Relaxed structures: Sn2Si5Ge7

In Sn2Si5Ge7, one Ge atom in 14 (site 1 of 4) was replaced by As or Sb. All runs used one cell of 28 atoms, in which the atoms and the lattice relaxed.

Sn2Si5Ge7 (I-4m2), relaxed in AM05 (VASP):
{"group": "I-4m2", "cell": {"a": 4.039, "c": 40.201}, "sites": [["Ge", "2c", 0, 0.5, 0.25], ["Ge", "4f", 0, 0.5, 0.1148], ["Ge", "4f", 0, 0.5, 0.5335], ["Ge", "4f", 0, 0.5, 0.6822], ["Si", "2a", 0, 0, 0], ["Si", "4e", 0, 0, 0.1483], ["Si", "4e", 0, 0, 0.2839], ["Sn", "4e", 0, 0, 0.4258]]}

Sn2Si5Ge7 (I-4m2), relaxed in LDA (CP2K):
{"group": "I-4m2", "cell": {"a": 3.976, "c": 39.501}, "sites": [["Ge", "2c", 0, 0.5, 0.25], ["Ge", "4f", 0, 0.5, 0.1143], ["Ge", "4f", 0, 0.5, 0.5337], ["Ge", "4f", 0, 0.5, 0.682], ["Si", "2a", 0, 0, 0], ["Si", "4e", 0, 0, 0.1479], ["Si", "4e", 0, 0, 0.284], ["Sn", "4e", 0, 0, 0.426]]}

As substituting for Ge (site 1 of 4) in Sn2Si5Ge7 (I-4m2), 1 in 14, relaxed in r2SCAN (our DFT code):
28
Lattice="-4.0443 4.0488 0 -4.0501 -4.0547 0 2.0251 2.0273 19.8807" pbc="T T T"
Ge -6.071 -0.004 1.329
Ge -2.024 -0.001 1.331
Sn -6.069 2.021 2.957
Sn -2.022 2.025 2.957
Ge -4.049 -2.029 4.584
Ge -4.046 2.023 4.584
Si -4.045 -0.003 5.917
Si -0.002 0 5.917
Ge -6.071 -0.004 7.265
Ge -2.024 -0.001 7.277
Si -6.069 2.012 8.618
Si -2.022 2.033 8.618
Ge -4.046 2.023 9.962
Ge 0.001 2.026 9.961
Si -4.076 -0.004 11.288
Si -4.016 4.05 11.288
As -2.024 -0.001 12.627
Ge -2.021 4.05 12.626
Si -6.07 1.988 13.964
Si -2.021 2.058 13.964
Ge -4.046 2.023 15.277
Ge 0.001 2.026 15.278
Sn -4.054 -0.002 16.906
Sn -4.037 4.048 16.906
Ge -2.024 -0.001 18.529
Ge -2.021 4.05 18.538
Si -2.025 -2.025 19.872
Si -2.022 2.022 19.872

As substituting for Ge (site 1 of 4) in Sn2Si5Ge7 (I-4m2), 1 in 14, relaxed in PBEsol (our DFT code):
28
Lattice="-4.0379 4.0458 0 -4.0408 -4.0487 0 2.0204 2.0244 19.8516" pbc="T T T"
Ge -6.059 -0.002 1.329
Ge -2.02 -0.001 1.331
Sn -6.058 2.02 2.955
Sn -2.019 2.024 2.955
Ge -4.04 -2.025 4.581
Ge -4.039 2.022 4.582
Si -4.036 -0.002 5.909
Si -0.003 0 5.909
Ge -6.059 -0.002 7.251
Ge -2.02 -0.001 7.269
Si -6.058 2.01 8.602
Si -2.019 2.034 8.602
Ge -4.039 2.022 9.941
Ge 0.001 2.024 9.941
Si -4.063 -0.002 11.262
Si -4.014 4.046 11.262
As -2.02 -0.001 12.608
Ge -2.018 4.047 12.605
Si -6.059 1.991 13.945
Si -2.019 2.054 13.945
Ge -4.039 2.022 15.257
Ge 0.001 2.024 15.258
Sn -4.049 -0.001 16.883
Sn -4.028 4.046 16.883
Ge -2.02 -0.001 18.504
Ge -2.018 4.047 18.518
Si -2.021 -2.021 19.845
Si -2.018 2.019 19.845

As substituting for Ge (site 1 of 4) in Sn2Si5Ge7 (I-4m2), 1 in 14, relaxed in LDA (CP2K):
28
Lattice="-3.9855 4.0045 0 -3.9766 -3.9957 0 1.9883 1.9978 19.6281" pbc="T T T"
Ge -5.972 0.007 1.325
Ge -1.991 0.002 1.325
Sn -1.989 -1.998 2.91
Sn -1.992 2.003 2.91
Ge -3.979 -1.996 4.503
Ge -3.983 2.004 4.502
Si -3.979 0.005 5.819
Si -0.002 0 5.819
Ge -5.972 0.007 7.155
Ge -1.991 0.002 7.169
Si -5.975 1.997 8.49
Si -1.992 2.012 8.49
Ge -3.983 2.004 9.821
Ge -0.002 2 9.823
Si -4.008 0.005 11.126
Si -3.959 4.004 11.126
As -1.991 0.002 12.488
Ge -1.995 4.002 12.478
Si -5.973 1.966 13.815
Si -1.994 2.043 13.815
Ge -3.983 2.004 15.123
Ge -0.002 2 15.121
Sn -3.987 0.004 16.708
Sn -3.98 4.005 16.708
Ge -1.991 0.002 18.298
Ge -1.995 4.002 18.305
Si -1.988 -1.996 19.624
Si -1.993 2 19.624

Sb substituting for Ge (site 1 of 4) in Sn2Si5Ge7 (I-4m2), 1 in 14, relaxed in r2SCAN (our DFT code):
28
Lattice="-4.055 4.052 0 -4.062 -4.059 0 2.031 2.0295 20.1491" pbc="T T T"
Si -4.06 0.004 0.038
Si -4.054 4.045 0.038
Ge -6.088 -0.005 1.375
Ge -2.029 -0.002 1.371
Sn -2.034 -2.027 3
Sn -2.024 2.024 3
Ge -4.06 -2.031 4.626
Ge -4.057 2.024 4.62
Si -4.065 -0.002 5.954
Si -4.048 4.051 5.954
Ge -6.088 -0.005 7.316
Ge -2.029 -0.002 7.292
Si -2.032 -2.014 8.65
Si -2.027 2.011 8.65
Ge -4.06 -2.031 9.989
Ge -4.057 2.024 9.988
Si -4.17 -0.004 11.313
Si -3.943 4.053 11.313
Sb -2.029 -0.002 12.794
Ge -2.026 4.054 12.786
Si -6.086 1.899 14.279
Si -2.027 2.15 14.279
Ge -4.057 2.024 15.59
Ge 0.002 2.028 15.589
Sn -4.04 -0.004 17.22
Sn -0.018 0.001 17.22
Ge -2.026 4.054 18.83
Ge -2.029 -0.002 18.864

Sb substituting for Ge (site 1 of 4) in Sn2Si5Ge7 (I-4m2), 1 in 14, relaxed in PBEsol (our DFT code):
28
Lattice="-4.0524 4.051 0 -4.056 -4.0547 0 2.028 2.0273 20.0974" pbc="T T T"
Si -4.056 0.007 0.039
Si -4.051 4.042 0.039
Ge -6.081 -0.003 1.373
Ge -2.027 -0.001 1.367
Sn -2.032 -2.024 2.994
Sn -2.022 2.023 2.994
Ge -4.055 -2.028 4.62
Ge -4.053 2.025 4.611
Si -4.061 0 5.942
Si -4.045 4.049 5.942
Ge -6.081 -0.003 7.301
Ge -2.027 -0.001 7.274
Si -2.029 -2.012 8.627
Si -2.025 2.01 8.627
Ge -4.055 -2.028 9.96
Ge -4.053 2.025 9.96
Si -4.166 -0.002 11.28
Si -3.941 4.051 11.28
Sb -2.027 -0.001 12.76
Ge -2.025 4.052 12.75
Si -6.08 1.9 14.24
Si -2.026 2.149 14.24
Ge -4.053 2.025 15.549
Ge 0.001 2.026 15.548
Sn -4.035 -0.003 17.176
Sn -0.019 0.001 17.176
Ge -2.027 -0.001 18.819
Ge -2.025 4.052 18.781

Sb substituting for Ge (site 1 of 4) in Sn2Si5Ge7 (I-4m2), 1 in 14, relaxed in AM05 (VASP):
28
Lattice="-4.0717 4.0715 0 -4.0704 -4.0702 0 2.0352 2.0351 20.1707" pbc="T T T"
Si -4.072 0.008 0.037
Si -4.07 4.064 0.037
Ge -6.107 0.001 1.378
Ge -2.036 0 1.374
Sn -2.038 -2.033 3.004
Sn -2.033 2.034 3.004
Ge -4.071 -2.035 4.633
Ge -4.071 2.036 4.627
Si -4.077 0.002 5.963
Si -4.065 4.07 5.963
Ge -6.107 0.001 7.326
Ge -2.036 0 7.302
Si -2.036 -2.021 8.66
Si -2.035 2.022 8.66
Ge -4.071 -2.035 9.999
Ge -4.071 2.036 9.998
Si -4.18 0.001 11.325
Si -3.963 4.071 11.325
Sb -2.036 0 12.807
Ge -2.036 4.071 12.799
Si -6.107 1.916 14.29
Si -2.036 2.156 14.29
Ge -4.071 2.036 15.607
Ge 0 2.035 15.606
Sn -4.054 0 17.237
Sn -0.017 0 17.237
Ge -2.036 4.071 18.85
Ge -2.036 0 18.882

Sb substituting for Ge (site 1 of 4) in Sn2Si5Ge7 (I-4m2), 1 in 14, relaxed in LDA (CP2K):
28
Lattice="-4.0027 4.0006 0 -4.0068 -4.0046 0 2.0034 2.0023 19.8448" pbc="T T T"
Si -4.006 0.007 0.039
Si -4.001 3.992 0.039
Ge -6.007 -0.003 1.362
Ge -2.002 -0.001 1.357
Sn -2.007 -1.999 2.946
Sn -1.997 1.997 2.946
Ge -4.006 -2.003 4.534
Ge -4.004 1.999 4.526
Si -4.012 0 5.847
Si -3.996 3.999 5.847
Ge -6.007 -0.003 7.194
Ge -2.002 -0.001 7.167
Si -2.004 -1.986 8.511
Si -2.001 1.984 8.511
Ge -4.006 -2.003 9.834
Ge -4.004 1.999 9.833
Si -4.12 -0.002 11.143
Si -3.888 4 11.143
Sb -2.002 -0.001 12.611
Ge -2 4.002 12.607
Si -6.006 1.876 14.083
Si -2.001 2.123 14.083
Ge -4.004 1.999 15.382
Ge 0.001 2.001 15.381
Sn -3.986 -0.003 16.971
Sn -0.019 0.001 16.971
Ge -2 4.002 18.54
Ge -2.002 -0.001 18.576
